Crystal record: U2Ru2Ga (P4/mbm)

U2Ru2Ga was derived from U2Ir2Sn (P4/mbm) by replacing Sn by Ga, then replacing Ir by Ru.

How was it computed?
Our DFT code relaxed the cell in PBEsol, with our DFT code's soft PAW datasets, plane waves to 420 eV, Gaussian smearing of 0.1 eV. That geometry also served for the hybrid HSE06 (our DFT code) and PBEsol+SOC (VASP).

Computing times, on virtual CPUs of a shared Intel Xeon server
Method | k-points | One run
PBEsol (our DFT code) | 4×4×9 | 89 s on 1 CPU
PBEsol+SOC (VASP) | 4×4×9 | not given
r2SCAN (VASP) | 4×4×9 | not given
rMS-RPBEl (VASP) | 4×4×9 | not given
HSE06 (our DFT code) | 4×4×9 | 2.1 min on 16 CPUs
One run is the wall time to compute the 10-atom cell from scratch, at fixed geometry with those k-points, plus any analysis of its bands, orbitals and charges, which differs between methods.

Spin-orbit coupling is strong in a 5f shell, and a method leaves it out unless its name or settings say otherwise. Spin-orbit coupling splits 5f bands by about 1 eV, so the gaps, masses and densities of states of a method without it are rough. PBEsol: Without a Hubbard U, the 5f levels lie too near the Fermi level, and PBEsol's volumes for magnetic 5f compounds are typically 4 to 5% below the measured ones. HSE06: A partly filled 5f shell can settle in one of several states, which need not be the lowest, nor the same in every cell. PBEsol+SOC: Without a Hubbard U, the 5f levels lie too near the Fermi level. HSE06 tends to make a metal's bands too wide and its moments too large, so a GGA is often nearer to measurement. The density of states is a broadened average over interpolated bands, and can be 20% or more from the value at the Fermi level itself. A review of the runs doubts the formation energy from r2SCAN (VASP) and HSE06 (our DFT code), as a missing or small moment may come from starting with too little spin, or none.

What does the calculation predict?
Formation energy (eV/atom): PBEsol gives −0.196
Volume per atom (Å³): PBEsol gives 18.17
Bulk modulus (GPa): PBEsol gives 175
Density of states at E_F (states/eV per atom): PBEsol gives 1.61, HSE06 gives 0.97, PBEsol+SOC gives 2.02

It has no band gap in PBEsol, and the states at the Fermi level are mainly U f. It has none in HSE06 either.

What is known of its stability?
At 0 K, PBEsol finds no imaginary vibration at the zone centre, though the machine-learned potential PET-OMat-S finds it unstable, with imaginary vibration in a supercell of 40 atoms (down to 30i cm⁻¹).

Where are the atoms?
The crystal is tetragonal, P4/mbm (No. 127), with a = 7.192 Å, c = 3.513 Å. Its sites are Ga 2b (0, 0, 1/2); Ru 4h (0.359, 0.141, 1/2); U 4g (0.168, 0.332, 0).